Relaxed structures: La5Pb3Se

One point defect at a time was put into La5Pb3Se: Pb vacancy; Xe interstitial. The perfect cell has 36 atoms. Its lattice was held, and the atoms relaxed.

La5Pb3Se (P63/mcm), relaxed in r2SCAN (our DFT code):
{"group": "P6_3/mcm", "cell": {"a": 9.717, "c": 7.234}, "sites": [["La", "4d", "1/3", "2/3", 0], ["La", "6g", 0, 0.2499, 0.25], ["Pb", "6g", 0, 0.3942, 0.75], ["Se", "2b", 0, 0, 0]]}

La5Pb3Se (P63/mcm), relaxed in PBEsol (our DFT code):
{"group": "P6_3/mcm", "cell": {"a": 9.628, "c": 7.026}, "sites": [["La", "4d", "1/3", "2/3", 0], ["La", "6g", 0, 0.2502, 0.25], ["Pb", "6g", 0, 0.3935, 0.75], ["Se", "2b", 0, 0, 0]]}

La5Pb3Se (P63/mcm), relaxed in optB88-vdW (CP2K):
{"group": "P6_3/mcm", "cell": {"a": 9.787, "c": 7.236}, "sites": [["La", "4d", "1/3", "2/3", 0], ["La", "6g", 0, 0.2502, 0.25], ["Pb", "6g", 0, 0.3943, 0.75], ["Se", "2b", 0, 0, 0]]}

A neutral Pb vacancy in La5Pb3Se (P63/mcm), 36-atom cell, relaxed in r2SCAN (our DFT code):
{"group": "Amm2", "cell": {"a": 14.468, "b": 16.83, "c": 9.717}, "sites": [["La", "2a", 0, 0, 0.2468], ["La", "2b", 0.5, 0, 0.2545], ["La", "4c", 0.2581, 0, 0.7496], ["La", "4d", 0, 0.1286, 0.8745], ["La", "4e", 0.5, 0.1258, 0.8775], ["La", "8f", 0.1276, 0.1723, 0.4992], ["La", "8f", 0.2483, 0.124, 0.1251], ["La", "8f", 0.3723, 0.1666, 0.5008], ["Pb", "2b", 0.5, 0, 0.6087], ["Pb", "4c", 0.2408, 0, 0.3964], ["Pb", "4d", 0, 0.1953, 0.196], ["Pb", "4e", 0.5, 0.197, 0.1985], ["Pb", "8f", 0.2499, 0.1966, 0.8026], ["Se", "4c", 0.1234, 0, 0.9895], ["Se", "4c", 0.3758, 0, 0.0045]]}

A neutral Pb vacancy in La5Pb3Se (P63/mcm), 36-atom cell, relaxed in PBEsol (our DFT code):
{"group": "Amm2", "cell": {"a": 14.052, "b": 16.677, "c": 9.628}, "sites": [["La", "2a", 0, 0, 0.7438], ["La", "2b", 0.5, 0, 0.7547], ["La", "4c", 0.2422, 0, 0.2502], ["La", "4d", 0, 0.1259, 0.1219], ["La", "4e", 0.5, 0.1287, 0.1282], ["La", "8f", 0.1281, 0.1662, 0.4987], ["La", "8f", 0.2522, 0.1241, 0.8746], ["La", "8f", 0.3726, 0.172, 0.5019], ["Pb", "2a", 0, 0, 0.3894], ["Pb", "4c", 0.2585, 0, 0.6041], ["Pb", "4d", 0, 0.197, 0.8015], ["Pb", "4e", 0.5, 0.1946, 0.805], ["Pb", "8f", 0.2503, 0.1963, 0.1965], ["Se", "4c", 0.1242, 0, 0.9949], ["Se", "4c", 0.3766, 0, 0.0101]]}

A neutral Pb vacancy in La5Pb3Se (P63/mcm), 36-atom cell, relaxed in optB88-vdW (CP2K):
{"group": "Amm2", "cell": {"a": 14.473, "b": 16.951, "c": 9.787}, "sites": [["La", "2a", 0, 0, 0.2451], ["La", "2b", 0.5, 0, 0.2551], ["La", "4c", 0.2576, 0, 0.749], ["La", "4d", 0, 0.1285, 0.8724], ["La", "4e", 0.5, 0.1257, 0.8779], ["La", "8f", 0.1257, 0.1706, 0.4992], ["La", "8f", 0.2479, 0.1244, 0.1252], ["La", "8f", 0.3732, 0.1666, 0.5012], ["Pb", "2b", 0.5, 0, 0.6089], ["Pb", "4c", 0.2404, 0, 0.3968], ["Pb", "4d", 0, 0.1951, 0.1955], ["Pb", "4e", 0.5, 0.1973, 0.199], ["Pb", "8f", 0.2495, 0.197, 0.8031], ["Se", "4c", 0.1237, 0, 0.9892], ["Se", "4c", 0.3754, 0, 0.005]]}

A neutral Xe interstitial in La5Pb3Se (P63/mcm), 36-atom cell, relaxed in r2SCAN (our DFT code):
37
Lattice="9.7166 0 0 -4.8583 8.4148 0 0 0 14.4679" pbc="T T T"
La 4.874 3.077 0.02
La 0.016 5.338 0.02
La 8.456 2.127 1.802
La 3.597 6.287 1.802
Pb 5.885 0 1.876
Pb 1.883 3.292 1.87
Pb 6.741 5.122 1.87
La 2.355 0 1.994
Se 9.553 0 3.608
La 4.778 2.799 3.603
La -0.08 5.616 3.603
Pb 3.671 0 5.333
La 1.057 2.132 5.349
La 5.916 6.283 5.349
La 7.086 0 5.367
Pb 7.673 3.327 5.355
Pb 2.815 5.088 5.355
Se 9.465 0 7.165
La 4.724 2.827 7.154
La -0.134 5.588 7.154
La 2.381 0 8.443
Pb 5.835 0 8.82
La 8.264 2.317 8.787
La 3.406 6.098 8.787
Pb 1.712 3.271 8.993
Pb 6.57 5.143 8.993
Xe 9.379 0 10.733
La 4.765 2.532 10.898
La -0.094 5.883 10.898
Se 2.943 0 11.217
Pb 7.824 3.271 12.563
Pb 2.965 5.144 12.563
La 1.343 2.142 12.759
La -3.515 6.273 12.759
La 7.199 0 13.009
Pb 4.089 0 13.72
Se 0.069 0 14.449

A neutral Xe interstitial in La5Pb3Se (P63/mcm), 36-atom cell, relaxed in PBEsol (our DFT code):
37
Lattice="9.6284 0 0 -4.8142 8.3384 0 0 0 14.0519" pbc="T T T"
La 4.834 3.057 0.013
La 0.02 5.282 0.013
La 8.373 2.114 1.731
La 3.559 6.224 1.731
Pb 5.843 0 1.849
Pb 1.87 3.249 1.818
Pb 6.684 5.089 1.818
La 2.315 0 1.963
Se 9.442 0 3.507
La 4.742 2.79 3.495
La -0.072 5.549 3.495
Pb 3.64 0 5.158
La 6.998 0 5.209
La 1.043 2.112 5.198
Pb 7.603 3.293 5.198
Pb 2.789 5.046 5.198
La 5.857 6.227 5.198
Se 9.35 0 6.957
La 4.672 2.801 6.962
La -0.142 5.537 6.962
La 2.349 0 8.162
Pb 5.795 0 8.572
La 8.196 2.292 8.562
La 3.382 6.046 8.562
Pb 1.704 3.243 8.773
Pb 6.518 5.095 8.773
Xe 9.332 0 10.423
La 4.725 2.486 10.595
La -0.089 5.853 10.595
Se 2.936 0 10.88
Pb -1.871 3.241 12.174
Pb 2.943 5.098 12.174
La 1.329 2.113 12.374
La -3.486 6.225 12.374
La 7.131 0 12.599
Pb 4.046 0 13.348
Se 0.067 0 14.032
